Relaxed structures: ScTiPd6

Biaxial strain was applied to ScTiPd6 in the (001) plane. Positive strain is tensile. The atoms and the rest of the lattice relaxed, so that the only stress is the imposed one.

ScTiPd6 (P4/mmm), relaxed in PBEsol (VASP):
{"group": "P4/mmm", "cell": {"a": 3.903, "c": 7.808}, "sites": [["Pd", "1c", 0.5, 0.5, 0], ["Pd", "1d", 0.5, 0.5, 0.5], ["Pd", "4i", 0, 0.5, 0.258], ["Sc", "1a", 0, 0, 0], ["Ti", "1b", 0, 0, 0.5]]}

ScTiPd6 (P4/mmm), relaxed in OFR2 (VASP):
{"group": "P4/mmm", "cell": {"a": 3.911, "c": 7.822}, "sites": [["Pd", "1c", 0.5, 0.5, 0], ["Pd", "1d", 0.5, 0.5, 0.5], ["Pd", "4i", 0, 0.5, 0.2582], ["Sc", "1a", 0, 0, 0], ["Ti", "1b", 0, 0, 0.5]]}

ScTiPd6 (P4/mmm), -2% biaxial strain in the (001) plane, relaxed in r2SCAN (VASP):
{"group": "P4/mmm", "cell": {"a": 3.859, "c": 8.067}, "sites": [["Pd", "1c", 0.5, 0.5, 0], ["Pd", "1d", 0.5, 0.5, 0.5], ["Pd", "4i", 0, 0.5, 0.2579], ["Sc", "1a", 0, 0, 0], ["Ti", "1b", 0, 0, 0.5]]}

ScTiPd6 (P4/mmm), -2% biaxial strain in the (001) plane, relaxed in PBEsol (VASP):
{"group": "P4/mmm", "cell": {"a": 3.825, "c": 7.994}, "sites": [["Pd", "1c", 0.5, 0.5, 0], ["Pd", "1d", 0.5, 0.5, 0.5], ["Pd", "4i", 0, 0.5, 0.2576], ["Sc", "1a", 0, 0, 0], ["Ti", "1b", 0, 0, 0.5]]}

ScTiPd6 (P4/mmm), -2% biaxial strain in the (001) plane, relaxed in OFR2 (VASP):
{"group": "P4/mmm", "cell": {"a": 3.833, "c": 8.012}, "sites": [["Pd", "1c", 0.5, 0.5, 0], ["Pd", "1d", 0.5, 0.5, 0.5], ["Pd", "4i", 0, 0.5, 0.2578], ["Sc", "1a", 0, 0, 0], ["Ti", "1b", 0, 0, 0.5]]}

ScTiPd6 (P4/mmm), -1% biaxial strain in the (001) plane, relaxed in r2SCAN (VASP):
{"group": "P4/mmm", "cell": {"a": 3.899, "c": 7.976}, "sites": [["Pd", "1c", 0.5, 0.5, 0], ["Pd", "1d", 0.5, 0.5, 0.5], ["Pd", "4i", 0, 0.5, 0.2581], ["Sc", "1a", 0, 0, 0], ["Ti", "1b", 0, 0, 0.5]]}

ScTiPd6 (P4/mmm), -1% biaxial strain in the (001) plane, relaxed in PBEsol (VASP):
{"group": "P4/mmm", "cell": {"a": 3.864, "c": 7.903}, "sites": [["Pd", "1c", 0.5, 0.5, 0], ["Pd", "1d", 0.5, 0.5, 0.5], ["Pd", "4i", 0, 0.5, 0.2578], ["Sc", "1a", 0, 0, 0], ["Ti", "1b", 0, 0, 0.5]]}

ScTiPd6 (P4/mmm), -1% biaxial strain in the (001) plane, relaxed in OFR2 (VASP):
{"group": "P4/mmm", "cell": {"a": 3.872, "c": 7.919}, "sites": [["Pd", "1c", 0.5, 0.5, 0], ["Pd", "1d", 0.5, 0.5, 0.5], ["Pd", "4i", 0, 0.5, 0.258], ["Sc", "1a", 0, 0, 0], ["Ti", "1b", 0, 0, 0.5]]}

ScTiPd6 (P4/mmm), +1% biaxial strain in the (001) plane, relaxed in r2SCAN (VASP):
{"group": "P4/mmm", "cell": {"a": 3.977, "c": 7.776}, "sites": [["Pd", "1c", 0.5, 0.5, 0], ["Pd", "1d", 0.5, 0.5, 0.5], ["Pd", "4i", 0, 0.5, 0.2585], ["Sc", "1a", 0, 0, 0], ["Ti", "1b", 0, 0, 0.5]]}

ScTiPd6 (P4/mmm), +1% biaxial strain in the (001) plane, relaxed in PBEsol (VASP):
{"group": "P4/mmm", "cell": {"a": 3.942, "c": 7.71}, "sites": [["Pd", "1c", 0.5, 0.5, 0], ["Pd", "1d", 0.5, 0.5, 0.5], ["Pd", "4i", 0, 0.5, 0.2581], ["Sc", "1a", 0, 0, 0], ["Ti", "1b", 0, 0, 0.5]]}

ScTiPd6 (P4/mmm), +1% biaxial strain in the (001) plane, relaxed in OFR2 (VASP):
{"group": "P4/mmm", "cell": {"a": 3.95, "c": 7.723}, "sites": [["Pd", "1c", 0.5, 0.5, 0], ["Pd", "1d", 0.5, 0.5, 0.5], ["Pd", "4i", 0, 0.5, 0.2582], ["Sc", "1a", 0, 0, 0], ["Ti", "1b", 0, 0, 0.5]]}

ScTiPd6 (P4/mmm), +2% biaxial strain in the (001) plane, relaxed in r2SCAN (VASP):
{"group": "P4/mmm", "cell": {"a": 4.017, "c": 7.687}, "sites": [["Pd", "1c", 0.5, 0.5, 0], ["Pd", "1d", 0.5, 0.5, 0.5], ["Pd", "4i", 0, 0.5, 0.2586], ["Sc", "1a", 0, 0, 0], ["Ti", "1b", 0, 0, 0.5]]}

ScTiPd6 (P4/mmm), +2% biaxial strain in the (001) plane, relaxed in PBEsol (VASP):
{"group": "P4/mmm", "cell": {"a": 3.981, "c": 7.622}, "sites": [["Pd", "1c", 0.5, 0.5, 0], ["Pd", "1d", 0.5, 0.5, 0.5], ["Pd", "4i", 0, 0.5, 0.2582], ["Sc", "1a", 0, 0, 0], ["Ti", "1b", 0, 0, 0.5]]}

ScTiPd6 (P4/mmm), +2% biaxial strain in the (001) plane, relaxed in OFR2 (VASP):
{"group": "P4/mmm", "cell": {"a": 3.989, "c": 7.635}, "sites": [["Pd", "1c", 0.5, 0.5, 0], ["Pd", "1d", 0.5, 0.5, 0.5], ["Pd", "4i", 0, 0.5, 0.2584], ["Sc", "1a", 0, 0, 0], ["Ti", "1b", 0, 0, 0.5]]}

ScTiPd6 (P4/mmm), +2% biaxial strain in the (001) plane, other dimensions held, relaxed in r2SCAN (VASP):
{"group": "P4/mmm", "cell": {"a": 4.017, "c": 7.877}, "sites": [["Pd", "1c", 0.5, 0.5, 0], ["Pd", "1d", 0.5, 0.5, 0.5], ["Pd", "4i", 0, 0.5, 0.2593], ["Sc", "1a", 0, 0, 0], ["Ti", "1b", 0, 0, 0.5]]}

ScTiPd6 (P4/mmm), +2% biaxial strain in the (001) plane, other dimensions held, relaxed in PBEsol (VASP):
{"group": "P4/mmm", "cell": {"a": 3.981, "c": 7.808}, "sites": [["Pd", "1c", 0.5, 0.5, 0], ["Pd", "1d", 0.5, 0.5, 0.5], ["Pd", "4i", 0, 0.5, 0.2589], ["Sc", "1a", 0, 0, 0], ["Ti", "1b", 0, 0, 0.5]]}

ScTiPd6 (P4/mmm), +2% biaxial strain in the (001) plane, other dimensions held, relaxed in OFR2 (VASP):
{"group": "P4/mmm", "cell": {"a": 3.989, "c": 7.822}, "sites": [["Pd", "1c", 0.5, 0.5, 0], ["Pd", "1d", 0.5, 0.5, 0.5], ["Pd", "4i", 0, 0.5, 0.2592], ["Sc", "1a", 0, 0, 0], ["Ti", "1b", 0, 0, 0.5]]}
